Relaxed structures: WN

In WN, one W atom in 18 was replaced by Sr or La. All runs used one cell of 36 atoms, in which the atoms and the lattice relaxed.

WN (started in P-6m2), relaxed in HISS:
{"group": "P3m1", "cell": {"a": 2.83, "c": 2.863}, "sites": [["N", "1c", "2/3", "1/3", 0.5001], ["W", "1a", 0, 0, 0.9999]]}

Sr substituting for W in WN (P-6m2), 1 in 18, relaxed in r2SCAN:
{"group": "R3m", "cell": {"a": 8.628, "c": 17.712}, "sites": [["N", "9b", 0.2159, 0.4318, 0.5763], ["N", "9b", 0.2182, 0.4364, 0.7628], ["N", "9b", 0.2191, 0.4383, 0.0835], ["N", "9b", 0.2207, 0.1103, 0.5709], ["N", "9b", 0.221, 0.1105, 0.7559], ["N", "9b", 0.221, 0.1105, 0.2511], ["Sr", "3a", 0, 0, 0.0033], ["W", "3a", 0, 0, 0.1709], ["W", "3a", 0, 0, 0.339], ["W", "3a", 0, 0, 0.4975], ["W", "3a", 0, 0, 0.6788], ["W", "3a", 0, 0, 0.838], ["W", "18c", 0.0005, 0.3337, 0.1657], ["W", "18c", 0.022, 0.3375, 0.3294]]}

Sr substituting for W in WN (P-6m2), 1 in 18, relaxed in PBEsol:
{"group": "R3m", "cell": {"a": 8.598, "c": 17.504}, "sites": [["N", "9b", 0.2158, 0.4315, 0.5771], ["N", "9b", 0.2173, 0.4346, 0.7608], ["N", "9b", 0.2196, 0.4393, 0.083], ["N", "9b", 0.2198, 0.1099, 0.5732], ["N", "9b", 0.2205, 0.1102, 0.7545], ["N", "9b", 0.2212, 0.1106, 0.2518], ["Sr", "3a", 0, 0, 0.0028], ["W", "3a", 0, 0, 0.1705], ["W", "3a", 0, 0, 0.3382], ["W", "3a", 0, 0, 0.4982], ["W", "3a", 0, 0, 0.6759], ["W", "3a", 0, 0, 0.8374], ["W", "18c", 0.0011, 0.3343, 0.1657], ["W", "18c", 0.0184, 0.3376, 0.3303]]}

Sr substituting for W in WN (P-6m2), 1 in 18, relaxed in HISS:
{"group": "R3m", "cell": {"a": 8.552, "c": 17.556}, "sites": [["N", "9b", 0.2154, 0.4309, 0.577], ["N", "9b", 0.2175, 0.4351, 0.7617], ["N", "9b", 0.2191, 0.4382, 0.0841], ["N", "9b", 0.2208, 0.1104, 0.7565], ["N", "9b", 0.2212, 0.1106, 0.2505], ["N", "9b", 0.222, 0.111, 0.5705], ["Sr", "3a", 0, 0, 0.0031], ["W", "3a", 0, 0, 0.1705], ["W", "3a", 0, 0, 0.3385], ["W", "3a", 0, 0, 0.4971], ["W", "3a", 0, 0, 0.6794], ["W", "3a", 0, 0, 0.8384], ["W", "18c", 0.0005, 0.3334, 0.1657], ["W", "18c", 0.0222, 0.3392, 0.3297]]}

Sr substituting for W in WN (P-6m2), 1 in 18, relaxed in HSE06:
{"group": "R3m", "cell": {"a": 8.589, "c": 17.613}, "sites": [["N", "9b", 0.2158, 0.4316, 0.5766], ["N", "9b", 0.2181, 0.4362, 0.7622], ["N", "9b", 0.2191, 0.4382, 0.0839], ["N", "9b", 0.2208, 0.1104, 0.756], ["N", "9b", 0.221, 0.1105, 0.2511], ["N", "9b", 0.2212, 0.1106, 0.5707], ["Sr", "3a", 0, 0, 0.0032], ["W", "3a", 0, 0, 0.171], ["W", "3a", 0, 0, 0.3392], ["W", "3a", 0, 0, 0.4975], ["W", "3a", 0, 0, 0.6791], ["W", "3a", 0, 0, 0.8383], ["W", "18c", 0.0005, 0.3336, 0.1656], ["W", "18c", 0.022, 0.3382, 0.3294]]}

La substituting for W in WN (P-6m2), 1 in 18, relaxed in r2SCAN:
{"group": "R3m", "cell": {"a": 8.672, "c": 18.245}, "sites": [["La", "3a", 0, 0, 0.001], ["N", "9b", 0.2183, 0.4367, 0.9053], ["N", "9b", 0.2203, 0.4406, 0.0975], ["N", "9b", 0.2209, 0.1104, 0.5771], ["N", "9b", 0.2213, 0.4427, 0.7661], ["N", "9b", 0.2219, 0.111, 0.9006], ["N", "9b", 0.222, 0.4441, 0.4209], ["W", "3a", 0, 0, 0.1699], ["W", "3a", 0, 0, 0.3599], ["W", "3a", 0, 0, 0.5062], ["W", "3a", 0, 0, 0.6697], ["W", "3a", 0, 0, 0.8288], ["W", "18c", 0.0007, 0.3307, 0.8324], ["W", "18c", 0.0154, 0.3047, 0.328]]}

La substituting for W in WN (P-6m2), 1 in 18, relaxed in PBEsol:
{"group": "R3m", "cell": {"a": 8.61, "c": 17.701}, "sites": [["La", "3a", 0, 0, 0.0035], ["N", "9b", 0.2156, 0.4312, 0.5756], ["N", "9b", 0.2195, 0.4389, 0.7643], ["N", "9b", 0.2195, 0.4391, 0.0839], ["N", "9b", 0.2196, 0.1098, 0.5714], ["N", "9b", 0.2209, 0.1105, 0.2521], ["N", "9b", 0.2218, 0.1109, 0.7545], ["W", "3a", 0, 0, 0.1734], ["W", "3a", 0, 0, 0.3401], ["W", "3a", 0, 0, 0.4983], ["W", "3a", 0, 0, 0.677], ["W", "3a", 0, 0, 0.8364], ["W", "18c", 0.0014, 0.3343, 0.1655], ["W", "18c", 0.0216, 0.3375, 0.3289]]}

La substituting for W in WN (P-6m2), 1 in 18, relaxed in HSE06:
{"group": "R3m", "cell": {"a": 8.631, "c": 18.207}, "sites": [["La", "3a", 0, 0, 0.0012], ["N", "9b", 0.2179, 0.4357, 0.9047], ["N", "9b", 0.2207, 0.4415, 0.0979], ["N", "9b", 0.2211, 0.1105, 0.5764], ["N", "9b", 0.2217, 0.4434, 0.7664], ["N", "9b", 0.2219, 0.1109, 0.9007], ["N", "9b", 0.222, 0.444, 0.422], ["W", "3a", 0, 0, 0.1701], ["W", "3a", 0, 0, 0.3599], ["W", "3a", 0, 0, 0.5059], ["W", "3a", 0, 0, 0.6671], ["W", "3a", 0, 0, 0.8291], ["W", "18c", 0.0008, 0.3304, 0.8325], ["W", "18c", 0.0164, 0.3049, 0.3279]]}
